Relaxed structures: TiTaSi2

In TiTaSi2, every Ti atom was replaced by Zr, Nb or Hf. Each began in the structure of TiTaSi2, and the atoms and the lattice relaxed within its symmetry.

ZrTaSi2 (Pmm2), held on the lattice of TiTaSi2, relaxed in PBEsol (VASP):
{"group": "Pmm2", "cell": {"a": 3.509, "b": 3.776, "c": 4.483}, "sites": [["Si", "1b", 0, 0.5, 0.4493], ["Si", "1d", 0.5, 0.5, 0.9495], ["Ta", "1c", 0.5, 0, 0.4491], ["Zr", "1a", 0, 0, 0.949]]}
